Computed properties of HfPtSi2 (Pmn21)

The starting structure is that of PtSi (Pnma), with half of the Pt replaced by Hf in one ordered arrangement.

Structure relaxed by PBE in the program VASP. Relaxed separately: the machine-learned potential MACE-MPA-0.

Computing times, on virtual CPUs of a shared server
Method | k-points | One run
PBE (VASP) | 9×7×7 | 2.6 min on 1 CPU
MACE-MPA-0 | n/a | under 1 s on 1 CPU
One run is the wall time to compute the 8-atom cell from scratch, at fixed geometry with those k-points, plus any analysis of its bands, orbitals and charges, which differs between methods.

The density of states is a broadened average over interpolated bands, and can be 20% or more from the value at the Fermi level itself.

The crystal is orthorhombic, Pmn21 (No. 31), with a = 4.106 Å, b = 5.769 Å, c = 5.293 Å. Its sites are Si 2a (0, 0.768, 0.362), 2a (0, 0.347, 0.137); Hf 2a (0, 0.911, 0.865); Pt 2a (0, 0.394, 0.636).

At 0 K, MACE-MPA-0 finds no imaginary vibration in a supercell of 64 atoms.

Formation energy (eV/atom): PBE gives −0.617, MACE-MPA-0 gives −0.600
Volume per atom (Å³): PBE gives 15.67, MACE-MPA-0 gives 15.50
Bulk modulus (GPa): MACE-MPA-0 gives 156
Density of states at E_F (states/eV per atom): PBE gives 0.30

It has no band gap in PBE.